Relaxed structures: TaNbS5

Hydrostatic pressure was applied to TaNbS5. The atoms and the lattice relaxed at each pressure.

TaNbS5 (Imma), at 0.5 GPa, relaxed in PBE (VASP):
{"group": "Imma", "cell": {"a": 4.832, "b": 9.475, "c": 15.116}, "sites": [["Nb", "4e", 0, 0.25, 0.6728], ["S", "4e", 0, 0.25, 0.1798], ["S", "4e", 0, 0.25, 0.5021], ["S", "4e", 0, 0.25, 0.8369], ["S", "8h", 0, 0.0023, 0.6622], ["Ta", "4e", 0, 0.25, 0.3551]]}

TaNbS5 (Imma), at 1 GPa, relaxed in PBE (VASP):
{"group": "Imma", "cell": {"a": 4.824, "b": 9.462, "c": 15.063}, "sites": [["Nb", "4e", 0, 0.25, 0.6728], ["S", "4e", 0, 0.25, 0.1794], ["S", "4e", 0, 0.25, 0.5024], ["S", "4e", 0, 0.25, 0.8374], ["S", "8h", 0, 0.0022, 0.6623], ["Ta", "4e", 0, 0.25, 0.3549]]}

TaNbS5 (Imma), at 1.5 GPa, relaxed in PBE (VASP):
{"group": "Imma", "cell": {"a": 4.816, "b": 9.449, "c": 15.012}, "sites": [["Nb", "4e", 0, 0.25, 0.6729], ["S", "4e", 0, 0.25, 0.1791], ["S", "4e", 0, 0.25, 0.5027], ["S", "4e", 0, 0.25, 0.8379], ["S", "8h", 0, 0.0021, 0.6624], ["Ta", "4e", 0, 0.25, 0.3548]]}

TaNbS5 (Imma), at 2 GPa, relaxed in PBE (VASP):
{"group": "Imma", "cell": {"a": 4.808, "b": 9.437, "c": 14.963}, "sites": [["Nb", "4e", 0, 0.25, 0.6729], ["S", "4e", 0, 0.25, 0.1787], ["S", "4e", 0, 0.25, 0.5029], ["S", "4e", 0, 0.25, 0.8384], ["S", "8h", 0, 0.0021, 0.6626], ["Ta", "4e", 0, 0.25, 0.3547]]}
